Computed properties of NiCu2Sn4 (R-3m)

NiCu2Sn4 was modelled from AuCu2Sn4 (R-3m) by replacing Au by Ni.

How was it computed?
Structure relaxed by r2SCAN in the program VASP. Relaxed separately: PBEsol (VASP) and the machine-learned potential PET-OMat-S.

Computing times, on virtual CPUs of a shared Intel Xeon server
Method | k-points | One run
r2SCAN (VASP) | 9×9×9 | not given
r2SCAN (GPAW) | 9×9×9 | 54 min on 8 CPUs
PBEsol (VASP) | 9×9×9 | not given
PET-OMat-S | n/a | under 1 s on 1 CPU
One run is the wall time to compute the 7-atom cell from scratch, at fixed geometry with those k-points, plus any analysis of its bands, orbitals and charges, which differs between methods.

The properties listed below are for a state with no moment on Ni. The density of states is a broadened average over interpolated bands, and can be 20% or more from the value at the Fermi level itself.

What does the calculation predict?
Property | r2SCAN | PBEsol | PET-OMat-S
Formation energy (eV/atom) | −0.007 | −0.100 | −0.055
Volume per atom (Å³) | 19.46 | 19.13 | 19.94
Bulk modulus (GPa) | n/a | n/a | 79
Density of states at E_F (states/eV per atom) | 0.38 | 0.39 | n/a

It has no band gap in r2SCAN.

What is known of its stability?
At 0 K, PET-OMat-S finds no imaginary vibration in a supercell of 28 atoms.

Where are the atoms?
The crystal is trigonal (R-3m). Its primitive cell in extended XYZ format, in Å:
7
Lattice="2.1038 3.644 0 -2.1038 3.644 0 0 -2.4293 8.886" pbc="T T T"
Cu 0 0 2.486
Cu 0 4.859 6.4
Sn 0 0 5.353
Sn 0 4.859 3.533
Sn 0 2.429 1.085
Sn 0 2.429 7.801
Ni 0 0 0